Monoclinic HfZrN2 from first principles

HfZrN2 was built from HfZrN2 (C2/m; itself made from HfN by substitution) by rearranging the Zr and Hf atoms into a pattern of space group Cm.

How was it computed?
PBE: plane-wave DFT (VASP), gave the structure
SevenNet-l3i5: machine-learned potential, relaxed for itself

Computing times, on virtual CPUs of a shared server
Method | k-points | One run
PBE (VASP) | 11×11×3 | 3.3 min on 12 CPUs
rSCAN (VASP) | 11×11×3 | 5 min on 16 CPUs
SevenNet-l3i5 | n/a | 1.3 s on 1 CPU
One run is the wall time to compute the 16-atom cell from scratch, at fixed geometry with those k-points, plus any analysis of its bands, orbitals and charges, which differs between methods.

The density of states is a broadened average over interpolated bands, and can be 20% or more from the value at the Fermi level itself. The k-mesh alone can make changes of about 3% in the density of states, so its trend here is hardly resolved.

What does the calculation predict?
Formation energy (eV/atom): PBE gives −1.764, SevenNet-l3i5 gives −1.763
Volume per atom (Å³): PBE gives 11.90, SevenNet-l3i5 gives 11.97
Bulk modulus (GPa): SevenNet-l3i5 gives 252
Density of states within 0.4 eV of E_F (states/eV per atom): PBE gives 0.32

It has no band gap in PBE, and the states at the Fermi level are mainly Zr d and Hf d.

What is known of its stability?
At 0 K, SevenNet-l3i5 finds no imaginary vibration in a supercell of 64 atoms. In PBE another ordering, of space group C2/m, lies 5 meV/atom lower.

Where are the atoms?
The crystal is monoclinic, Cm (No. 8), with a = 10.712 Å, b = 3.228 Å, c = 11.183 Å, β = 100.0°. Its sites are N 2a (0.1279, 0, 0.1876), 2a (0.6257, 0, 0.4404), 2a (0.1265, 0, 0.6815), 2a (0.8729, 0, 0.8091), 2a (0.6257, 0, 0.9408), 2a (0.3689, 0, 0.0640), 2a (0.8687, 0, 0.3141), 2a (0.3731, 0, 0.5592); Zr 2a (0.4982, 0, 0.2503), 2a (0.5010, 0, 0.7504), 2a (0.2484, 0, 0.8738), 2a (0.9972, 0, 0.9993); Hf 2a (0.7482, 0, 0.1248), 2a (0.9989, 0, 0.4986), 2a (0.7505, 0, 0.6253), 2a (0.2469, 0, 0.3741).